Relaxed structures: TaNb

In TaNb, a fraction x of the Ta atoms was replaced by Mo. Every composition used one cell of 6 atoms with 3 of these sites, and the atoms and the lattice relaxed.

TaNb (R-3m), relaxed in PBEsol (Quantum ESPRESSO):
{"group": "R-3m", "cell": {"a": 4.633, "c": 5.66}, "sites": [["Nb", "3a", 0, 0, 0], ["Ta", "3b", 0, 0, 0.5]]}

NbMo (R-3m), relaxed in PBEsol (Quantum ESPRESSO):
{"group": "R-3m", "cell": {"a": 4.522, "c": 5.509}, "sites": [["Mo", "3b", 0, 0, 0.5], ["Nb", "3a", 0, 0, 0]]}
